Relaxed structures: La2RuC

In La2RuC, every Ru atom was replaced by Cu or Rh. Each began in the structure of La2RuC, and the atoms and the lattice relaxed within its symmetry.

La2RuC (Immm), relaxed in optB88-vdW (VASP):
{"group": "Immm", "cell": {"a": 3.788, "b": 3.927, "c": 14.104}, "sites": [["C", "2d", 0, 0.5, 0], ["La", "4i", 0, 0, 0.3761], ["Ru", "2a", 0, 0, 0]]}

La2RuC (Immm), relaxed in r2SCAN (our DFT code):
{"group": "Immm", "cell": {"a": 3.79, "b": 3.901, "c": 14.74}, "sites": [["C", "2d", 0, 0.5, 0], ["La", "4i", 0, 0, 0.3812], ["Ru", "2a", 0, 0, 0]]}

La2CuC (Immm), relaxed in optB88-vdW (VASP):
{"group": "Immm", "cell": {"a": 3.694, "b": 3.88, "c": 14.001}, "sites": [["C", "2d", 0, 0.5, 0], ["Cu", "2a", 0, 0, 0], ["La", "4i", 0, 0, 0.3732]]}

La2CuC (Immm), relaxed in r2SCAN (our DFT code):
{"group": "Immm", "cell": {"a": 3.709, "b": 3.852, "c": 14.347}, "sites": [["C", "2d", 0, 0.5, 0], ["Cu", "2a", 0, 0, 0], ["La", "4i", 0, 0, 0.3768]]}

La2RhC (Immm), relaxed in optB88-vdW (VASP):
{"group": "Immm", "cell": {"a": 3.808, "b": 3.928, "c": 13.884}, "sites": [["C", "2d", 0, 0.5, 0], ["La", "4i", 0, 0, 0.374], ["Rh", "2a", 0, 0, 0]]}

La2RhC (Immm), relaxed in r2SCAN (our DFT code):
{"group": "Immm", "cell": {"a": 3.824, "b": 3.9, "c": 14.389}, "sites": [["C", "2d", 0, 0.5, 0], ["La", "4i", 0, 0, 0.3786], ["Rh", "2a", 0, 0, 0]]}

La2CuC (Immm), held on the lattice of La2RuC, relaxed in PBEsol (our DFT code):
{"group": "Immm", "cell": {"a": 3.719, "b": 3.888, "c": 14.158}, "sites": [["C", "2d", 0, 0.5, 0], ["Cu", "2a", 0, 0, 0], ["La", "4i", 0, 0, 0.3778]]}

La2CuC (Immm), held on the lattice of La2RuC, relaxed in optB88-vdW (VASP):
{"group": "Immm", "cell": {"a": 3.788, "b": 3.927, "c": 14.104}, "sites": [["C", "2d", 0, 0.5, 0], ["Cu", "2a", 0, 0, 0], ["La", "4i", 0, 0, 0.3757]]}

La2CuC (Immm), held on the lattice of La2RuC, relaxed in r2SCAN (our DFT code):
{"group": "Immm", "cell": {"a": 3.79, "b": 3.901, "c": 14.733}, "sites": [["C", "2d", 0, 0.5, 0], ["Cu", "2a", 0, 0, 0], ["La", "4i", 0, 0, 0.3811]]}
